Relaxed structures: BaSrV2O6

In BaSrV2O6, every V atom was replaced by Ta or W. Each began in the structure of BaSrV2O6, and the atoms and the lattice relaxed within its symmetry.

BaSrW2O6 (P4/mmm), held on the lattice of BaSrV2O6, relaxed in PBEsol (VASP):
{"group": "P4/mmm", "cell": {"a": 3.869, "c": 7.71}, "sites": [["Ba", "1b", 0, 0, 0.5], ["O", "1c", 0.5, 0.5, 0], ["O", "1d", 0.5, 0.5, 0.5], ["O", "4i", 0, 0.5, 0.2419], ["Sr", "1a", 0, 0, 0], ["W", "2h", 0.5, 0.5, 0.2475]]}
